Relaxed structures: CoPd2Ni5

In CoPd2Ni5, a fraction x of the Co atoms was replaced by Fe. Every composition used one cell of 16 atoms with 2 of these sites, and the atoms and the lattice relaxed.

CoPd2Ni5 (C2/m), spin-polarized, relaxed in r2SCAN:
{"group": "C2/m", "cell": {"a": 5.567, "b": 14.979, "c": 2.571, "beta": 117.28}, "sites": [["Co", "2a", 0, 0, 0], ["Ni", "2d", 0, 0.5, 0.5], ["Ni", "8j", 0.2496, 0.1106, 0.7503], ["Pd", "4h", 0, 0.2611, 0.5]]}

CoPd2Ni5 (C2/m), spin-polarized, relaxed in PBEsol:
{"group": "C2/m", "cell": {"a": 5.513, "b": 14.988, "c": 2.549, "beta": 117.37}, "sites": [["Co", "2a", 0, 0, 0], ["Ni", "2d", 0, 0.5, 0.5], ["Ni", "8j", 0.2488, 0.111, 0.7495], ["Pd", "4h", 0, 0.2608, 0.5]]}

FePd2Ni5 (C2/m), spin-polarized, relaxed in r2SCAN:
{"group": "C2/m", "cell": {"a": 5.605, "b": 14.911, "c": 2.606, "beta": 117.51}, "sites": [["Fe", "2a", 0, 0, 0], ["Ni", "2d", 0, 0.5, 0.5], ["Ni", "8j", 0.2494, 0.3894, 0.2486], ["Pd", "4h", 0, 0.2603, 0.5]]}

FePd2Ni5 (C2/m), spin-polarized, relaxed in PBEsol:
{"group": "C2/m", "cell": {"a": 5.544, "b": 14.96, "c": 2.562, "beta": 117.34}, "sites": [["Fe", "2a", 0, 0, 0], ["Ni", "2d", 0, 0.5, 0.5], ["Ni", "8j", 0.2497, 0.3889, 0.2489], ["Pd", "4h", 0, 0.2599, 0.5]]}
